Relaxed structures: K2B2ZrO6

In K2B2ZrO6, every K atom was replaced by Li, Na or Cs. Each began in the structure of K2B2ZrO6, and the atoms and the lattice relaxed within its symmetry.

K2B2ZrO6 (R-3m), relaxed in HSE06 (VASP):
{"group": "R-3m", "cell": {"a": 5.292, "c": 17.783}, "sites": [["B", "6c", 0, 0, 0.4024], ["K", "6c", 0, 0, 0.21], ["O", "18h", 0.0332, 0.5166, 0.2637], ["Zr", "3a", 0, 0, 0]]}

K2B2ZrO6 (R-3m), relaxed in PBEsol (VASP):
{"group": "R-3m", "cell": {"a": 5.298, "c": 17.365}, "sites": [["B", "6c", 0, 0, 0.4043], ["K", "6c", 0, 0, 0.211], ["O", "18h", 0.0321, 0.516, 0.262], ["Zr", "3a", 0, 0, 0]]}

K2B2ZrO6 (R-3m), relaxed in B3PW91 (VASP):
{"group": "R-3m", "cell": {"a": 5.302, "c": 17.906}, "sites": [["B", "6c", 0, 0, 0.4019], ["K", "6c", 0, 0, 0.2104], ["O", "18h", 0.0335, 0.5167, 0.2641], ["Zr", "3a", 0, 0, 0]]}

K2B2ZrO6 (R-3m), relaxed in optB88-vdW (SIESTA):
{"group": "R-3m", "cell": {"a": 5.33, "c": 17.162}, "sites": [["B", "6c", 0, 0, 0.4059], ["K", "6c", 0, 0, 0.2112], ["O", "18h", 0.0315, 0.5157, 0.2604], ["Zr", "3a", 0, 0, 0]]}

Li2B2ZrO6 (R-3m), unstable to distortion according to a learned potential, relaxed in PBEsol (VASP):
{"group": "R-3m", "cell": {"a": 5.114, "c": 16.105}, "sites": [["B", "6c", 0, 0, 0.416], ["Li", "6c", 0, 0, 0.1769], ["O", "18h", 0.0226, 0.5113, 0.2501], ["Zr", "3a", 0, 0, 0]]}

Li2B2ZrO6 (R-3m), unstable to distortion according to a learned potential, relaxed in r2SCAN (VASP):
{"group": "R-3m", "cell": {"a": 5.111, "c": 16.213}, "sites": [["B", "6c", 0, 0, 0.4157], ["Li", "6c", 0, 0, 0.1745], ["O", "18h", 0.0234, 0.5117, 0.2501], ["Zr", "3a", 0, 0, 0]]}

Li2B2ZrO6 (R-3m), unstable to distortion according to a learned potential, relaxed in B3PW91 (VASP):
{"group": "R-3m", "cell": {"a": 5.113, "c": 16.367}, "sites": [["B", "6c", 0, 0, 0.4148], ["Li", "6c", 0, 0, 0.1733], ["O", "18h", 0.0238, 0.5119, 0.2512], ["Zr", "3a", 0, 0, 0]]}

Li2B2ZrO6 (R-3m), unstable to distortion according to a learned potential, relaxed in optB88-vdW (SIESTA):
{"group": "R-3m", "cell": {"a": 5.146, "c": 16.13}, "sites": [["B", "6c", 0, 0, 0.4159], ["Li", "6c", 0, 0, 0.1851], ["O", "18h", 0.0224, 0.5112, 0.2496], ["Zr", "3a", 0, 0, 0]]}

Na2B2ZrO6 (R-3m), unstable to distortion according to a learned potential, relaxed in PBEsol (VASP):
{"group": "R-3m", "cell": {"a": 5.204, "c": 16.312}, "sites": [["B", "6c", 0, 0, 0.4117], ["Na", "6c", 0, 0, 0.2059], ["O", "18h", 0.0279, 0.5139, 0.2548], ["Zr", "3a", 0, 0, 0]]}

Na2B2ZrO6 (R-3m), unstable to distortion according to a learned potential, relaxed in r2SCAN (VASP):
{"group": "R-3m", "cell": {"a": 5.195, "c": 16.338}, "sites": [["B", "6c", 0, 0, 0.412], ["Na", "6c", 0, 0, 0.2034], ["O", "18h", 0.0283, 0.5142, 0.2542], ["Zr", "3a", 0, 0, 0]]}

Na2B2ZrO6 (R-3m), unstable to distortion according to a learned potential, relaxed in B3PW91 (VASP):
{"group": "R-3m", "cell": {"a": 5.206, "c": 16.608}, "sites": [["B", "6c", 0, 0, 0.4103], ["Na", "6c", 0, 0, 0.2051], ["O", "18h", 0.0292, 0.5146, 0.2561], ["Zr", "3a", 0, 0, 0]]}

Na2B2ZrO6 (R-3m), unstable to distortion according to a learned potential, relaxed in optB88-vdW (SIESTA):
{"group": "R-3m", "cell": {"a": 5.225, "c": 16.369}, "sites": [["B", "6c", 0, 0, 0.4122], ["Na", "6c", 0, 0, 0.2065], ["O", "18h", 0.0269, 0.5134, 0.2538], ["Zr", "3a", 0, 0, 0]]}

Cs2B2ZrO6 (R-3m), unstable to distortion according to a learned potential, relaxed in PBEsol (VASP) (doubtful: it relaxed to a cell whose proportions differ from the given one's by over 8%):
{"group": "R-3m", "cell": {"a": 5.377, "c": 20.489}, "sites": [["B", "6c", 0, 0, 0.3905], ["Cs", "6c", 0, 0, 0.214], ["O", "18h", 0.0356, 0.5178, 0.2749], ["Zr", "3a", 0, 0, 0]]}

Cs2B2ZrO6 (R-3m), unstable to distortion according to a learned potential, relaxed in r2SCAN (VASP):
{"group": "R-3m", "cell": {"a": 5.39, "c": 20.877}, "sites": [["B", "6c", 0, 0, 0.3894], ["Cs", "6c", 0, 0, 0.2139], ["O", "18h", 0.037, 0.5185, 0.2759], ["Zr", "3a", 0, 0, 0]]}

Cs2B2ZrO6 (R-3m), unstable to distortion according to a learned potential, relaxed in B3PW91 (VASP) (doubtful: it relaxed to a cell whose proportions differ from the given one's by over 8%):
{"group": "R-3m", "cell": {"a": 5.354, "c": 24.128}, "sites": [["B", "6c", 0, 0, 0.3821], ["Cs", "6c", 0, 0, 0.2272], ["O", "18h", 0.0362, 0.5181, 0.2832], ["Zr", "3a", 0, 0, 0]]}

Cs2B2ZrO6 (R-3m), unstable to distortion according to a learned potential, relaxed in optB88-vdW (SIESTA) (doubtful: it relaxed to a cell whose proportions differ from the given one's by over 8%):
{"group": "R-3m", "cell": {"a": 5.426, "c": 19.988}, "sites": [["B", "6c", 0, 0, 0.3923], ["Cs", "6c", 0, 0, 0.212], ["O", "18h", 0.0356, 0.5178, 0.273], ["Zr", "3a", 0, 0, 0]]}
